Monoclinic K2LaYO4 from first principles

The starting structure is a calculated one from the Alexandria database (agm004811451).

How was it computed?
We optimised the atoms and lattice with plane-wave r2SCAN in our DFT code, keeping the symmetry. We then ran the hybrid HSE06 (our DFT code) on the result. For comparison we relaxed it with PBEsol (our DFT code) and the machine-learned potential SevenNet-0.

Computing times, on virtual CPUs of a shared AMD EPYC server
Method | k-points | One run
r2SCAN (our DFT code) | 5×8×5 | 46 s on 1 CPU
PBEsol (our DFT code) | 5×8×5 | 29 s on 1 CPU
r2SCAN+D3(BJ) (our DFT code) | 5×8×5 | 22 s on 1 CPU
DD-RSH-CAM (VASP) | 3×4×3 | not given
HSE06 (our DFT code) | 3×4×3 | 41 s on 1 CPU
HSE06+BSE (VASP) | 4×6×4 | not given
SevenNet-0 | n/a | under 1 s on 1 CPU
One run is the wall time to compute the 8-atom cell from scratch, at fixed geometry with those k-points, plus any analysis of its bands, orbitals and charges, which differs between methods. One run of DD-RSH-CAM (VASP) leaves out the run for its permittivity. The time of a method with +BSE in its name includes its semilocal bands and screening, but not the run whose gap it borrows.

What does the calculation predict?
Property | r2SCAN | HSE06 | PBEsol | SevenNet-0
Band gap (eV) | 4.04 | 5.08 | 3.51 | n/a
Formation energy (eV/atom) | −2.927 | n/a | −2.742 | −2.727
Volume per atom (Å³) | 17.30 | n/a | 16.95 | 17.74
Mean static permittivity | 16.1 | n/a | 17.1 | n/a
Bulk modulus (GPa) | n/a | n/a | 79 | 72
Harmonic-mean hole mass (m_e) | 1.22 | n/a | 1.15 | n/a

In r2SCAN the gap is direct; the valence edge is mainly O p. The hybrid DD-RSH-CAM in the program VASP disagrees on the band gap, giving 6.84 eV. Excitons were added by the Bethe-Salpeter equation (HSE06+BSE, in VASP), on PBEsol bands moved rigidly to the gap of HSE06. The equation's k-mesh and limited bands can put its refractive index 5% off, or 10% near the absorption edge. HSE06's gap is often 1 to 3 eV too narrow in a wide-gap crystal, and about 1 eV in a thin film, which puts the excitons too low by as much, and an index up to 15% too high. In HSE06+BSE, the mean refractive index at 589 nm is 1.99.

What is known of its stability?
At 0 K, r2SCAN finds no imaginary vibration at the zone centre.

Where are the atoms?
data_K2LaYO4
_symmetry_space_group_name_H-M 'P2/m'
_symmetry_Int_Tables_number 10
_cell_length_a 6.224
_cell_length_b 3.583
_cell_length_c 6.545
_cell_angle_alpha 90
_cell_angle_beta 108.47
_cell_angle_gamma 90
loop_
_atom_site_label
_atom_site_fract_x
_atom_site_fract_y
_atom_site_fract_z
O1 0.2452 0 0.6907
O2 0.2823 0.5 0.3115
K1 0 0 0
K2 0.5 0.5 0
Y1 0.5 0 0.5
La1 0 0.5 0.5

K has 6 O at 2.78 to 2.90 Å; La has 6 O at 2.43 to 2.45 Å; Y has 6 O at 2.31 to 2.35 Å.